Trigonal HfTaO4 from first principles

This crystal was modelled from HfZrO4 (R-3m; itself made from ZrO2 by substitution) by replacing Zr by Ta.

How was it computed?
PBE: plane-wave DFT (VASP), gave the structure
MACE-MPA-0: machine-learned potential, relaxed for itself

Computing times, on virtual CPUs of a shared server
Method | k-points | One run
PBE (VASP) | 13×13×13 | 3.5 min on 1 CPU
r2SCAN (VASP) | 13×13×13 | 4.1 min on 4 CPUs
MACE-MPA-0 | n/a | under 1 s on 1 CPU
One run is the wall time to compute the 6-atom cell from scratch, at fixed geometry with those k-points, plus any analysis of its bands, orbitals and charges, which differs between methods.

The density of states is a broadened average over interpolated bands, and can be 20% or more from the value at the Fermi level itself.

Where are the atoms?
The crystal is trigonal (R-3m). Its primitive cell in POSCAR format:
HfTaO4
1.0
-3.5478 0 0
1.7739 -3.0725 0
1.7739 1.0242 5.8818
O Ta Hf
4 1 1
Direct
0.2472 0.6236 0.8708
0.749 0.8745 0.6235
0.251 0.1255 0.3765
0.7528 0.3764 0.1292
0 0.5 0.5
0 0 0

What is known of its stability?
At 0 K, MACE-MPA-0 finds it unstable, with imaginary vibration in a supercell of 48 atoms (down to 177i cm⁻¹).

What does the calculation predict?
Formation energy (eV/atom): PBE gives −2.867, MACE-MPA-0 gives −3.106
Volume per atom (Å³): PBE gives 10.69, MACE-MPA-0 gives 10.63
Bulk modulus (GPa): MACE-MPA-0 gives 281
Density of states at E_F (states/eV per atom): PBE gives 0.88

It has no band gap in PBE, and the states at the Fermi level are mainly Ta d.